Relaxed structures: Sc2RuCo3

In Sc2RuCo3, every Sc atom was replaced by Y or Zr. Each began in the structure of Sc2RuCo3, and the atoms and the lattice relaxed within its symmetry.

Sc2RuCo3 (R-3m), spin-polarized, relaxed in r2SCAN (our DFT code):
{"group": "R-3m", "cell": {"a": 4.951, "c": 12.294}, "sites": [["Co", "9d", 0, 0.5, 0.5], ["Ru", "3a", 0, 0, 0], ["Sc", "6c", 0, 0, 0.3748]]}

Sc2RuCo3 (R-3m), spin-polarized, relaxed in PBEsol (our DFT code):
{"group": "R-3m", "cell": {"a": 4.841, "c": 12.093}, "sites": [["Co", "9d", 0, 0.5, 0.5], ["Ru", "3a", 0, 0, 0], ["Sc", "6c", 0, 0, 0.3756]]}

Sc2RuCo3 (R-3m), spin-polarized, relaxed in SCAN+rVV10 (VASP):
{"group": "R-3m", "cell": {"a": 4.914, "c": 12.175}, "sites": [["Co", "9d", 0, 0.5, 0.5], ["Ru", "3a", 0, 0, 0], ["Sc", "6c", 0, 0, 0.3743]]}

Sc2RuCo3 (R-3m), spin-polarized, relaxed in HSE06 (our DFT code):
{"group": "R-3m", "cell": {"a": 4.958, "c": 12.845}, "sites": [["Co", "9d", 0, 0.5, 0.5], ["Ru", "3a", 0, 0, 0], ["Sc", "6c", 0, 0, 0.3776]]}

Sc2RuCo3 (R-3m), spin-polarized, relaxed in HISS (our DFT code) (doubtful):
{"group": "R-3m", "cell": {"a": 5.002, "c": 12.952}, "sites": [["Co", "9d", 0, 0.5, 0.5], ["Ru", "3a", 0, 0, 0], ["Sc", "6c", 0, 0, 0.3771]]}

Y2RuCo3 (R-3m), spin-polarized, relaxed in HSE06 (our DFT code):
{"group": "R-3m", "cell": {"a": 5.17, "c": 13.268}, "sites": [["Co", "9d", 0, 0.5, 0.5], ["Ru", "3a", 0, 0, 0], ["Y", "6c", 0, 0, 0.3769]]}

Y2RuCo3 (R-3m), spin-polarized, relaxed in HISS (our DFT code):
{"group": "R-3m", "cell": {"a": 5.426, "c": 12.271}, "sites": [["Co", "9d", 0, 0.5, 0.5], ["Ru", "3a", 0, 0, 0], ["Y", "6c", 0, 0, 0.3672]]}

Zr2RuCo3 (R-3m), relaxed in PBEsol (our DFT code) (doubtful: two programs disagree under PBEsol):
{"group": "R-3m", "cell": {"a": 4.858, "c": 12.229}, "sites": [["Co", "9d", 0, 0.5, 0.5], ["Ru", "3a", 0, 0, 0], ["Zr", "6c", 0, 0, 0.3764]]}

Zr2RuCo3 (R-3m), relaxed in SCAN+rVV10 (VASP) (doubtful: the cells may be in different spin or electronic states, so their differences needn't come from the stated change):
{"group": "R-3m", "cell": {"a": 4.866, "c": 12.234}, "sites": [["Co", "9d", 0, 0.5, 0.5], ["Ru", "3a", 0, 0, 0], ["Zr", "6c", 0, 0, 0.3766]]}

Zr2RuCo3 (R-3m), relaxed in HSE06 (our DFT code) (doubtful: the cells may be in different spin or electronic states, so their differences needn't come from the stated change):
{"group": "R-3m", "cell": {"a": 4.862, "c": 12.273}, "sites": [["Co", "9d", 0, 0.5, 0.5], ["Ru", "3a", 0, 0, 0], ["Zr", "6c", 0, 0, 0.3783]]}

Zr2RuCo3 (R-3m), relaxed in HISS (our DFT code) (doubtful: the cells may be in different spin or electronic states, so their differences needn't come from the stated change):
{"group": "R-3m", "cell": {"a": 4.841, "c": 12.314}, "sites": [["Co", "9d", 0, 0.5, 0.5], ["Ru", "3a", 0, 0, 0], ["Zr", "6c", 0, 0, 0.3799]]}

Y2RuCo3 (R-3m), held on the lattice of Sc2RuCo3, spin-polarized, relaxed in r2SCAN (our DFT code):
{"group": "R-3m", "cell": {"a": 4.951, "c": 12.291}, "sites": [["Co", "9d", 0, 0.5, 0.5], ["Ru", "3a", 0, 0, 0], ["Y", "6c", 0, 0, 0.3756]]}

Y2RuCo3 (R-3m), held on the lattice of Sc2RuCo3, spin-polarized, relaxed in PBEsol (our DFT code):
{"group": "R-3m", "cell": {"a": 4.841, "c": 12.093}, "sites": [["Co", "9d", 0, 0.5, 0.5], ["Ru", "3a", 0, 0, 0], ["Y", "6c", 0, 0, 0.3761]]}

Y2RuCo3 (R-3m), held on the lattice of Sc2RuCo3, spin-polarized, relaxed in HSE06 (our DFT code) (doubtful):
{"group": "R-3m", "cell": {"a": 4.957, "c": 12.847}, "sites": [["Co", "9d", 0, 0.5, 0.5], ["Ru", "3a", 0, 0, 0], ["Y", "6c", 0, 0, 0.3774]]}

Y2RuCo3 (R-3m), held on the lattice of Sc2RuCo3, spin-polarized, relaxed in HISS (our DFT code):
{"group": "R-3m", "cell": {"a": 5.002, "c": 12.951}, "sites": [["Co", "9d", 0, 0.5, 0.5], ["Ru", "3a", 0, 0, 0], ["Y", "6c", 0, 0, 0.3777]]}
